Crystal record: SrFe2HfO6 (P-6m2)

SrFe2HfO6 was modelled from SrAl2HfO6 (P-6m2; itself made from YLuO3 by substitution) by replacing Al by Fe.

Structure relaxed by PBEsol in the program VASP. Also run on that structure: rMS-RPBEl (VASP). Relaxed separately: the machine-learned potential PET-OMat-S.

Computing times, on virtual CPUs of a shared AMD EPYC server
Method | k-points | One run
PBEsol (VASP) | 10×10×3 | not given
rMS-RPBEl (VASP) | 10×10×3 | not given
PET-OMat-S | n/a | under 1 s on 1 CPU
PBEsol+DMFT (w2dynamics) | 12×12×4 | 14 min on 8 CPUs
One run is the wall time to compute the 10-atom cell from scratch, at fixed geometry with those k-points, plus any analysis of its bands, orbitals and charges, which differs between methods. DMFT's k-points and times are for primitive cells, which can have fewer atoms, and one run covers its bands and all the iterations of its loop.

A machine-learned potential finds that this structure, once disturbed, distorts and gains at least 460 meV per atom. PBEsol often misses the gap of magnetic compounds like this one. rMS-RPBEl is a regularised meta-GGA “made simple”, meant for molecules on metals. The density of states is a broadened average over interpolated bands, and can be 20% or more from the value at the Fermi level itself. The spins were started parallel, and another order may lie lower.

{"space_group": "P-6m2 (No. 187)", "abc_angstrom": [3.545, 3.545, 12.441], "angles": [90, 90, 120], "sites": [["O", "2i", 0.6667, 0.3333, 0.2954], ["O", "1b", 0, 0, 0.5], ["O", "1a", 0, 0, 0], ["O", "2h", 0.3333, 0.6667, 0.1598], ["Fe", "2g", 0, 0, 0.2505], ["Sr", "1f", 0.6667, 0.3333, 0.5], ["Hf", "1c", 0.3333, 0.6667, 0]]}

Property | PBEsol | PET-OMat-S | rMS-RPBEl
Formation energy (eV/atom) | −1.601 | n/a | n/a
Spin moment per atom (μB) | 0.98 | n/a | 0.98
Volume per atom (Å³) | 13.54 | 14.26 | n/a
Density of states at E_F (states/eV per atom) | 0.66 | n/a | 0.42

It has no band gap in PBEsol, and the states at the Fermi level are mainly Fe d. Dynamical mean-field theory (PBEsol+DMFT in w2dynamics; U = 7.2 eV and J = 0.82 eV on Fe d; a static U of 8 eV on O p) describes the paramagnet at 600 K. Such results depend on U and J, and some true Mott insulators stay metals. The paramagnet is a metal whose carriers scatter off the localised d electrons of Fe, so no mass enhancement is given. It has unscreened d moments of up to 4.8 μB.

At 0 K, PET-OMat-S finds it unstable, with imaginary vibration at the zone centre (down to 266i cm⁻¹).